Computed properties of Zn2CdHg3Te6 (Cm)

Zn2CdHg3Te6 was built from ZnTe (P63mc) by replacing 50% of the Zn by Hg in an ordered pattern, then replacing 33.3% of the Zn by Cd in an ordered pattern.

Method
r2SCAN: meta-GGA DFT (VASP), gave the structure
HSEsol: hybrid DFT (VASP), at the r2SCAN geometry
PBEsol: plane-wave DFT (GPAW), relaxed for itself

Computing times, on virtual CPUs of a shared Intel Xeon server
Method | k-points | One run
r2SCAN (VASP) | 4×4×4 | not given
r2SCAN (GPAW) | 4×4×4 | 14 min on 8 CPUs
PBEsol (GPAW) | 4×4×4 | 4.7 min on 6 CPUs
r2SCAN+D3(BJ) (GPAW) | 4×4×4 | 15 min on 8 CPUs
HSEsol (VASP) | 2×2×2 | not given
One run is the wall time to compute the 12-atom cell from scratch, at fixed geometry with those k-points, plus any analysis of its bands, orbitals and charges, which differs between methods.

Spin-orbit coupling is left out of the properties listed below, though the crystal holds Hg and Te.

Properties
Property | r2SCAN | HSEsol | PBEsol
Band gap (eV) | 0.42 | 0.67 | 0.09
Formation energy (eV/atom) | −0.362 | n/a | −0.266
Volume per atom (Å³) | 33.01 | n/a | 32.00
Harmonic-mean electron mass (m_e) | 0.042 | n/a | n/a
Harmonic-mean hole mass (m_e) | 0.11 | n/a | n/a

In r2SCAN the gap is direct in this ordered cell; the valence edge is mainly Te p; the conduction edge is mainly Te s, Hg s and Zn s. In GPAW, r2SCAN gives a band gap of 0.50 eV. The hybrid HSE06@PBE in the program GPAW has no result, as it needs a gap in the underlying bands, and they have none.

Stability
At 0 K, the machine-learned potential MACE-MPA-0 finds no imaginary vibration at the zone centre. Its r2SCAN energy of mixing from ZnHgTe2 and CdHgTe2 in the Cm structure is +8 meV/atom.

Structure
Monoclinic, Cm (No. 8), with a = 7.829 Å, b = 13.565 Å, c = 7.460 Å, β = 90.0°
Cd 2a (0.661, 0, 0.003)
Hg 4b (0.171, 0.1701, 0.006), 2a (0.999, 0, 0.500)
Zn 4b (0.500, 0.1666, 0.498)
Te 2a (0.648, 0, 0.383), 4b (0.175, 0.1756, 0.385), 4b (0.001, 0.3336, 0.854), 2a (0.000, 0, 0.881)